Relaxed structures: NaPt2

In NaPt2, every Pt atom was replaced by Ni or Cu. Each began in the structure of NaPt2, and the atoms and the lattice relaxed within its symmetry.

NaPt2 (Fd-3m), relaxed in AM05 (VASP):
{"group": "Fd-3m", "origin": 2, "cell": {"a": 7.471}, "sites": [["Na", "8b", 0.125, 0.125, 0.625], ["Pt", "16c", 0, 0, 0]]}

NaPt2 (Fd-3m), relaxed in optB88-vdW (SIESTA):
{"group": "Fd-3m", "origin": 2, "cell": {"a": 7.579}, "sites": [["Na", "8b", 0.125, 0.125, 0.625], ["Pt", "16c", 0, 0, 0]]}

NaNi2 (Fd-3m), spin-polarized, relaxed in r2SCAN (our DFT code) (doubtful):
{"group": "Fd-3m", "origin": 2, "cell": {"a": 6.952}, "sites": [["Na", "8b", 0.125, 0.125, 0.625], ["Ni", "16c", 0, 0, 0]]}

NaCu2 (Fd-3m), relaxed in AM05 (VASP):
{"group": "Fd-3m", "origin": 2, "cell": {"a": 7.142}, "sites": [["Cu", "16c", 0, 0, 0], ["Na", "8b", 0.125, 0.125, 0.625]]}

NaCu2 (Fd-3m), relaxed in optB88-vdW (SIESTA):
{"group": "Fd-3m", "origin": 2, "cell": {"a": 7.193}, "sites": [["Cu", "16c", 0, 0, 0], ["Na", "8b", 0.125, 0.125, 0.625]]}

NaCu2 (Fd-3m), held on the lattice of NaPt2, relaxed in PBEsol (our DFT code):
{"group": "Fd-3m", "origin": 2, "cell": {"a": 7.478}, "sites": [["Cu", "16c", 0, 0, 0], ["Na", "8b", 0.125, 0.125, 0.625]]}

NaCu2 (Fd-3m), held on the lattice of NaPt2, relaxed in r2SCAN (our DFT code):
{"group": "Fd-3m", "origin": 2, "cell": {"a": 7.507}, "sites": [["Cu", "16c", 0, 0, 0], ["Na", "8b", 0.125, 0.125, 0.625]]}
